Relaxed structures: Mo3Se5S

In a sheet of Mo3Se5S, every Mo atom was replaced by Ta, W or Re. Each began in the structure of Mo3Se5S, and the atoms and the in-plane lattice relaxed within its symmetry.

A sheet of W3Se5S, relaxed in PBE (GPAW):
9
Lattice="0 5.7063 0 -4.9418 -2.8531 0 0 0 16.4031" pbc="T T F"
Se -1.647 -0.951 6.498
Se -3.295 1.902 6.541
Se 0 1.902 6.541
W -3.274 -0.012 8.218
W -0.02 -0.012 8.218
W -1.647 2.877 8.218
S -1.647 -0.951 9.738
Se -3.295 1.902 9.906
Se 0 1.902 9.906

A sheet of Re3Se5S, spin-polarized, unstable to distortion according to a learned potential, relaxed in PBE (GPAW):
9
Lattice="0 5.7078 0 -4.9431 -2.8539 0 0 0 16.3627" pbc="T T F"
Se -1.648 -0.951 6.288
Se -3.295 1.903 6.64
Se 0 1.903 6.64
Re -3.049 -0.142 8.198
Re -0.246 -0.142 8.198
Re -1.648 3.138 8.198
Se -3.295 1.903 9.757
Se 0 1.903 9.757
S -1.648 -0.951 9.925

A sheet of Ta3Se5S, held on the lattice of Mo3Se5S, relaxed in PBE (GPAW):
9
Lattice="0 5.7052 0 -4.9409 -2.8526 0 0 0 16.2893" pbc="T T F"
Se -1.647 -0.951 6.397
Se -3.294 1.902 6.434
Se 0 1.902 6.434
Ta -3.284 -0.006 8.168
Ta -0.01 -0.006 8.168
Ta -1.647 2.864 8.168
S -1.647 -0.951 9.708
Se -3.294 1.902 9.913
Se 0 1.902 9.913
